Relaxed structures: LaSF

The crystal structure of LaSF was changed from P4/nmm to P63/mmc, R-3m or P-6m2. The composition was held, and the atoms and the lattice relaxed within each structure's symmetry.

LaSF (P4/nmm), relaxed in r2SCAN (VASP):
{"group": "P4/nmm", "origin": 2, "cell": {"a": 4.049, "c": 6.965}, "sites": [["F", "2a", 0.25, 0.75, 0], ["La", "2c", 0.25, 0.25, 0.77], ["S", "2c", 0.25, 0.25, 0.3484]]}

LaSF (P4/nmm), relaxed in PBEsol+D3(BJ) (Quantum ESPRESSO):
{"group": "P4/nmm", "origin": 2, "cell": {"a": 3.971, "c": 6.834}, "sites": [["F", "2a", 0.25, 0.75, 0], ["La", "2c", 0.25, 0.25, 0.7696], ["S", "2c", 0.25, 0.25, 0.3499]]}

LaSF (P4/nmm), relaxed in AM05 (SIESTA):
{"group": "P4/nmm", "origin": 2, "cell": {"a": 4.026, "c": 6.908}, "sites": [["F", "2a", 0.25, 0.75, 0], ["La", "2c", 0.25, 0.25, 0.7696], ["S", "2c", 0.25, 0.25, 0.349]]}

LaSF (P63/mmc), relaxed in r2SCAN (VASP):
{"group": "P6_3/mmc", "cell": {"a": 4.17, "c": 7.797}, "sites": [["F", "2d", "1/3", "2/3", 0.75], ["La", "2c", "1/3", "2/3", 0.25], ["S", "2a", 0, 0, 0]]}

LaSF (P63/mmc), relaxed in PBEsol+D3(BJ) (Quantum ESPRESSO):
{"group": "P6_3/mmc", "cell": {"a": 4.11, "c": 7.544}, "sites": [["F", "2d", "1/3", "2/3", 0.75], ["La", "2c", "1/3", "2/3", 0.25], ["S", "2a", 0, 0, 0]]}

LaSF (R-3m), relaxed in r2SCAN (VASP):
{"group": "R-3m", "cell": {"a": 4.279, "c": 26.41}, "sites": [["F", "6c", 0, 0, 0.3231], ["La", "3a", 0, 0, 0], ["La", "3b", 0, 0, 0.5], ["S", "6c", 0, 0, 0.1102]]}

LaSF (R-3m), relaxed in PBEsol (VASP):
{"group": "R-3m", "cell": {"a": 4.233, "c": 26.124}, "sites": [["F", "6c", 0, 0, 0.3214], ["La", "3a", 0, 0, 0], ["La", "3b", 0, 0, 0.5], ["S", "6c", 0, 0, 0.1104]]}

LaSF (R-3m), relaxed in PBEsol+D3(BJ) (Quantum ESPRESSO):
{"group": "R-3m", "cell": {"a": 4.199, "c": 25.933}, "sites": [["F", "6c", 0, 0, 0.3196], ["La", "3a", 0, 0, 0], ["La", "3b", 0, 0, 0.5], ["S", "6c", 0, 0, 0.1101]]}

LaSF (R-3m), relaxed in AM05 (SIESTA):
{"group": "R-3m", "cell": {"a": 4.273, "c": 26.169}, "sites": [["F", "6c", 0, 0, 0.3232], ["La", "3a", 0, 0, 0], ["La", "3b", 0, 0, 0.5], ["S", "6c", 0, 0, 0.1107]]}

LaSF (P-6m2), relaxed in r2SCAN (VASP):
{"group": "P-6m2", "cell": {"a": 4.133, "c": 4.025}, "sites": [["F", "1e", "2/3", "1/3", 0], ["La", "1a", 0, 0, 0], ["S", "1d", "1/3", "2/3", 0.5]]}

LaSF (P-6m2), relaxed in PBEsol (VASP):
{"group": "P-6m2", "cell": {"a": 4.094, "c": 3.966}, "sites": [["F", "1e", "2/3", "1/3", 0], ["La", "1a", 0, 0, 0], ["S", "1d", "1/3", "2/3", 0.5]]}

LaSF (P-6m2), relaxed in LDA (GPAW):
{"group": "P-6m2", "cell": {"a": 4.065, "c": 3.93}, "sites": [["F", "1e", "2/3", "1/3", 0], ["La", "1a", 0, 0, 0], ["S", "1d", "1/3", "2/3", 0.5]]}

LaSF (P-6m2), relaxed in PBEsol+D3(BJ) (Quantum ESPRESSO):
{"group": "P-6m2", "cell": {"a": 4.071, "c": 3.917}, "sites": [["F", "1e", "2/3", "1/3", 0], ["La", "1a", 0, 0, 0], ["S", "1d", "1/3", "2/3", 0.5]]}

LaSF (P-6m2), relaxed in AM05 (SIESTA):
{"group": "P-6m2", "cell": {"a": 4.119, "c": 3.975}, "sites": [["F", "1e", "2/3", "1/3", 0], ["La", "1a", 0, 0, 0], ["S", "1d", "1/3", "2/3", 0.5]]}
